Relaxed structures: MgMoO4

The amount of P in MgMoO4 was varied, by putting it in place of one Mg atom (site 1 of 2) in cells of 48 and 24 atoms. In each cell the atoms and the lattice relaxed.

MgMoO4 (C2/m), relaxed in B3LYP:
{"group": "C2/m", "cell": {"a": 10.367, "b": 9.382, "c": 7.059, "beta": 106.46}, "sites": [["Mg", "4g", 0, 0.1803, 0], ["Mg", "4i", 0.2015, 0, 0.3592], ["Mo", "4h", 0, 0.2523, 0.5], ["Mo", "4i", 0.2278, 0.5, 0.0938], ["O", "4i", 0.1419, 0, 0.0385], ["O", "4i", 0.2045, 0, 0.6488], ["O", "8j", 0.0423, 0.1539, 0.3062], ["O", "8j", 0.1333, 0.3458, 0.0279], ["O", "8j", 0.1401, 0.3567, 0.6063]]}

P substituting for Mg (site 1 of 2) in MgMoO4 (C2/m), 12.5% P, spin-polarized, relaxed in HSE06:
48
Lattice="3.1403 -4.8074 6.8023 3.1742 4.6803 6.6982 -10.2063 -0.0376 0.0161" pbc="T T T"
O -8.799 -0.112 0.323
Mo -3.038 0.053 0.539
O -0.261 1.317 2.067
O -2.974 -0.242 2.239
Mg -8.795 -0.153 2.419
O -7.377 -1.538 2.719
O -7.223 1.228 2.687
Mo -6.027 2.285 3.341
Mo -6.143 -2.423 3.556
O -4.717 1.363 3.993
O -5.043 -1.327 4.326
Mg -3.438 -0.154 4.366
O 0.744 0.001 4.357
O -1.826 -1.445 4.624
O -6.873 3.182 4.65
O -1.827 1.734 4.807
O -6.873 -3.427 4.867
Mo 1.058 -0.054 6.089
O 2.117 -1.379 6.43
O -3.406 -0.242 6.445
P -1.952 2.183 6.441
O -0.98 3.561 6.383
O 1.676 1.511 6.543
O -3.339 2.907 6.533
O -3.182 -3.396 6.555
Mg -1.985 -1.721 6.737
Mg -6.982 2.853 6.723
O -5.883 1.13 6.837
Mg -6.934 -3.162 6.854
O -0.423 -0.374 7.044
O -0.5 -3.187 7.114
O -5.647 -1.709 7.352
Mo -4.899 -0.152 7.453
O -2.204 -1.562 8.801
O 3.011 3.115 8.778
Mg -0.601 -0.105 9.098
O -1.99 1.357 9.141
O -4.614 0.141 9.154
O 1.088 -1.444 9.34
O 1.002 1.21 9.424
Mo 2.258 -2.404 10.11
Mo 2.208 2.231 10.104
O 3.557 -1.436 10.658
O 3.404 1.277 10.922
O -1.024 -0.412 11.071
Mg 5.045 -0.051 11.054
Mo -0.882 -0.139 12.776
O 4.879 -0.16 13.26

P substituting for Mg (site 1 of 2) in MgMoO4 (C2/m), 12.5% P, spin-polarized, relaxed in PBEsol:
48
Lattice="3.1022 -4.7981 6.7868 3.114 4.6325 6.6655 -10.1668 -0.0133 0.0721" pbc="T T T"
O -8.766 -0.114 0.368
Mo -3.016 0.054 0.561
O -0.231 1.293 2.048
O -2.925 -0.207 2.287
Mg -8.78 -0.125 2.473
O -7.361 -1.509 2.743
O -7.219 1.235 2.697
Mo -6.111 -2.393 3.586
O -4.707 1.398 4.009
O 0.69 -0.01 4.335
O -5.029 -1.266 4.364
Mg -3.403 -0.093 4.371
O -1.852 -1.443 4.643
O -6.913 3.189 4.68
O -1.875 1.631 4.819
O -6.822 -3.398 4.92
Mo 1.012 -0.06 6.08
O 2.097 -1.381 6.44
O -1.013 3.471 6.421
O -3.246 -3.378 6.496
O -3.388 -0.176 6.457
O 1.596 1.53 6.54
P -1.999 2.072 6.481
O -3.389 2.83 6.552
Mg -2.031 -1.731 6.719
Mg -7.026 2.857 6.742
O -5.924 1.131 6.83
Mg -6.936 -3.127 6.897
O -0.48 -0.382 7.031
O -0.562 -3.176 7.102
O -5.608 -1.708 7.388
Mo -4.895 -0.12 7.474
O 2.946 3.082 8.733
O -2.271 -1.53 8.762
Mg -0.644 -0.144 9.089
O -1.982 1.369 9.111
O -4.618 0.206 9.188
O 0.966 -1.531 9.325
O 0.973 1.127 9.408
Mo -2.929 -2.478 10.144
Mo 2.178 -2.466 10.105
Mo 2.155 2.203 10.086
O 3.448 -1.437 10.668
O 3.377 1.276 10.925
O -1.134 -0.5 11.045
Mg 4.961 -0.068 11.022
Mo -0.973 -0.222 12.763
O 4.816 -0.173 13.219

P substituting for Mg (site 1 of 2) in MgMoO4 (C2/m), 12.5% P, spin-polarized, relaxed in r2SCAN:
48
Lattice="3.0852 -4.7935 6.7761 3.1089 4.6508 6.6656 -10.1431 -0.026 0.0776" pbc="T T T"
O -8.749 -0.123 0.382
Mo -3.017 0.058 0.552
O -0.266 1.283 2.031
O -2.948 -0.264 2.264
Mg -8.764 -0.134 2.471
O -7.206 1.228 2.709
O -7.361 -1.52 2.757
Mo -6.107 -2.4 3.596
O -4.679 1.387 4.001
O 0.668 0.055 4.326
O -5.024 -1.278 4.38
Mg -3.403 -0.113 4.379
O -1.844 -1.447 4.641
O -6.877 3.181 4.69
O -1.873 1.658 4.817
O -6.816 -3.415 4.922
Mo 1.002 -0.024 6.071
O -1.056 3.561 6.344
O 2.095 -1.345 6.398
O -3.221 -3.377 6.527
O -3.396 -0.201 6.458
O 1.567 1.57 6.543
P -1.98 2.14 6.455
O -3.392 2.822 6.559
Mg -2.024 -1.726 6.726
O -5.929 1.115 6.827
Mg -6.998 2.86 6.754
Mg -6.929 -3.133 6.889
O -0.472 -0.38 7.032
O -0.528 -3.145 7.129
O -5.61 -1.722 7.407
Mo -4.898 -0.133 7.474
O 2.945 3.086 8.744
O -2.27 -1.528 8.765
Mg -0.651 -0.135 9.086
O -1.989 1.37 9.135
O -4.623 0.202 9.185
O 0.982 -1.511 9.315
O 0.958 1.139 9.405
Mo -2.925 -2.487 10.139
Mo 2.181 -2.458 10.089
Mo 2.145 2.204 10.086
O 3.469 -1.447 10.628
O 3.36 1.273 10.935
O -1.107 -0.487 11.041
Mg 4.955 -0.061 11.014
Mo -0.968 -0.19 12.758
O 4.79 -0.165 13.202

P substituting for Mg (site 1 of 2) in MgMoO4 (C2/m), 12.5% P, spin-polarized, relaxed in B3LYP:
48
Lattice="3.185 -4.8489 6.8515 3.2246 4.7305 6.7511 -10.3077 -0.0441 -0.0083" pbc="T T T"
O -8.884 -0.097 0.306
Mo -3.066 0.059 0.547
O -0.247 1.35 2.092
O -2.995 -0.214 2.264
Mg -8.869 -0.166 2.414
O -7.439 -1.56 2.702
O -7.287 1.227 2.696
Mo -6.079 2.286 3.358
Mo -6.203 -2.454 3.552
O -4.764 1.356 4.024
O -5.081 -1.357 4.316
Mg -3.478 -0.181 4.378
O 0.791 -0.038 4.39
O -1.834 -1.458 4.644
O -6.924 3.205 4.671
O -1.813 1.78 4.832
O -6.955 -3.454 4.87
Mo 1.089 -0.077 6.134
O 2.123 -1.43 6.496
O -3.439 -0.272 6.47
P -1.967 2.215 6.48
O -0.938 3.567 6.472
O -3.204 -3.395 6.598
O 1.746 1.487 6.581
O -3.334 2.978 6.555
Mg -1.985 -1.727 6.784
Mg -7.032 2.862 6.751
Mg -6.996 -3.201 6.878
O -5.9 1.161 6.884
O -0.514 -3.225 7.14
O -0.417 -0.366 7.092
O -5.724 -1.716 7.352
Mo -4.942 -0.165 7.484
O 3.063 3.155 8.832
O -2.19 -1.592 8.872
Mg -0.578 -0.092 9.161
O -4.649 0.096 9.199
O -2.004 1.35 9.191
O 1.123 -1.424 9.399
O 1.024 1.248 9.477
Mo 2.306 -2.388 10.175
Mo 2.25 2.262 10.165
O 3.615 -1.422 10.741
O 3.455 1.291 10.975
O -0.987 -0.358 11.145
Mg 5.118 -0.045 11.135
Mo -0.855 -0.098 12.862
O 4.955 -0.144 13.361

P substituting for Mg (site 1 of 2) in MgMoO4 (C2/m), 25% P, spin-polarized, relaxed in HSE06:
24
Lattice="5.0983 -4.875 0.14 5.0855 4.864 -0.1992 -1.9704 -0.2419 6.7553" pbc="T T T"
O 6.553 -1.575 0.036
O 6.315 1.548 -0.001
O 1.49 -0.343 0.297
Mo 7.161 0.191 0.665
O 4.794 3.19 1.888
Mg 1.338 -0.273 2.413
O 7.353 0.086 2.414
O 2.806 -1.779 2.556
O 2.949 1.069 2.601
O 4.97 -3.688 2.674
Mo 4.077 2.239 3.227
Mo 4.05 -2.507 3.513
O 5.16 -1.301 3.99
O 5.367 1.415 4.019
O 0.818 -0.511 4.429
Mg 6.784 -0.116 4.376
O 3.178 3.2 4.441
O 3.293 -3.218 5.112
Mo 1 -0.295 6.123
O 6.707 -0.393 6.381
O 1.634 1.267 6.383
Mg 2.942 2.917 6.536
P 3.327 -2.737 6.724
O 2.188 -1.557 6.66

P substituting for Mg (site 1 of 2) in MgMoO4 (C2/m), 25% P, spin-polarized, relaxed in PBEsol:
24
Lattice="5.0859 -4.8502 0.1007 5.0337 4.7964 -0.2252 -2.0005 -0.2215 6.7772" pbc="T T T"
O 6.286 1.512 -0.022
O 6.481 -1.647 0.081
O 1.464 -0.327 0.287
Mo 7.111 0.116 0.614
O 4.74 3.191 1.841
Mg 1.326 -0.235 2.395
O 7.31 0.085 2.374
O 2.759 -1.744 2.531
O 4.98 -3.598 2.569
O 2.933 1.07 2.586
Mo 4.048 2.26 3.223
Mo 4.002 -2.502 3.492
O 5.351 1.428 4.022
O 5.08 -1.276 4.054
Mg 6.737 -0.102 4.335
O 0.749 -0.487 4.384
O 3.105 3.198 4.446
O 3.263 -3.296 5.073
Mo 0.953 -0.305 6.103
O 6.618 -0.393 6.355
O 1.612 1.271 6.371
Mg 2.894 2.88 6.529
O 2.06 -1.686 6.6
P 3.229 -2.83 6.718

P substituting for Mg (site 1 of 2) in MgMoO4 (C2/m), 25% P, spin-polarized, relaxed in r2SCAN:
24
Lattice="5.0303 -4.9179 0.1701 4.9473 4.8332 -0.2443 -1.9388 -0.2806 6.7401" pbc="T T T"
O 6.186 1.433 0.003
O 1.441 -0.353 0.264
O 6.383 -1.825 0.411
Mo 7 0.06 0.719
O 4.683 3.141 1.797
Mg 1.341 -0.307 2.354
O 2.755 -1.848 2.531
O 7.293 0.138 2.478
O 2.966 0.959 2.539
O 5.016 -3.667 2.663
Mo 4.025 2.195 3.185
Mo 3.959 -2.612 3.535
O 5.326 1.409 4.034
O 4.979 -1.339 4.097
O 0.679 -0.565 4.299
Mg 6.647 -0.188 4.39
O 3.041 3.127 4.373
O 3.277 -3.372 5.19
Mo 0.931 -0.276 5.988
O 1.51 1.327 6.189
O 2.27 -1.413 6.438
O 6.513 -0.583 6.367
Mg 2.874 2.811 6.46
P 3.1 -2.811 6.773

P substituting for Mg (site 1 of 2) in MgMoO4 (C2/m), 25% P, spin-polarized, relaxed in B3LYP:
24
Lattice="5.1384 -4.9059 0.1414 5.1383 4.9092 -0.1662 -1.9656 -0.2226 6.8083" pbc="T T T"
O 6.393 1.568 0.041
O 6.58 -1.605 0.059
O 1.512 -0.325 0.313
Mo 7.22 0.174 0.689
O 4.866 3.235 1.943
Mg 1.358 -0.243 2.445
O 7.404 0.064 2.447
O 2.847 -1.744 2.605
O 2.974 1.113 2.648
O 5.006 -3.693 2.685
Mo 4.131 2.27 3.28
Mo 4.103 -2.495 3.548
O 5.238 -1.303 4.041
O 5.427 1.427 4.071
Mg 6.853 -0.115 4.428
O 0.847 -0.443 4.473
O 3.247 3.245 4.513
O 3.334 -3.219 5.143
Mo 1.034 -0.25 6.181
O 6.777 -0.399 6.444
O 1.7 1.308 6.471
Mg 3.014 2.968 6.627
O 2.212 -1.545 6.693
P 3.351 -2.74 6.771
